Monoclinic PdNb2S2Se4 from first principles

The starting structure is a calculated one from the Open Quantum Materials Database.

How was it computed?
Our DFT code relaxed the cell in r2SCAN+rVV10, with our DFT code's soft PAW datasets, plane waves to 500 eV, Gaussian smearing of 0.1 eV. A copy was also relaxed with rVV10 (our DFT code).

Computing times, on virtual CPUs of a shared AMD EPYC server
Method | k-points | One run
r2SCAN+rVV10 (our DFT code) | 9×9×9 | 1.7 min on 4 CPUs
r2SCAN+rVV10 (VASP) | 9×9×9 | not given
rVV10 (our DFT code) | 9×9×9 | 82 s on 2 CPUs
r2SCAN-L (VASP) | 9×9×9 | not given
r2SCAN (our DFT code) | 9×9×9 | 1.9 min on 4 CPUs
HSE06 (our DFT code) | 9×9×9 | 2 min on 16 CPUs
One run is the wall time to compute the 9-atom cell from scratch, at fixed geometry with those k-points, plus any analysis of its bands, orbitals and charges, which differs between methods.

The formation energy's elemental references include the S8 molecule. The density of states is a broadened average over interpolated bands, and can be 20% or more from the value at the Fermi level itself.

Where are the atoms?
data_PdNb2S2Se4
_symmetry_space_group_name_H-M 'C2/m'
_symmetry_Int_Tables_number 12
_cell_length_a 12.369
_cell_length_b 3.34
_cell_length_c 10.166
_cell_angle_alpha 90
_cell_angle_beta 114.89
_cell_angle_gamma 90
loop_
_atom_site_label
_atom_site_fract_x
_atom_site_fract_y
_atom_site_fract_z
S1 0.2071 0 0.1237
Se1 0.0016 0 0.2428
Se2 0.3403 0 0.4551
Nb1 0.6762 0 0.2846
Pd1 0 0 0

What is known of its stability?
At 0 K, rVV10 finds no imaginary vibration at the zone centre.

What does the calculation predict?
Property | Method and value
Formation energy (eV/atom) | r2SCAN+rVV10 gives −0.896, rVV10 gives −0.754
Volume per atom (Å³) | r2SCAN+rVV10 gives 21.17, rVV10 gives 21.84
Density of states at E_F (states/eV per atom) | r2SCAN+rVV10 gives 0.16, rVV10 gives 0.19
Highest phonon at Γ (cm⁻¹) | rVV10 gives 347

It has no band gap in r2SCAN+rVV10. It has none in HSE06 either.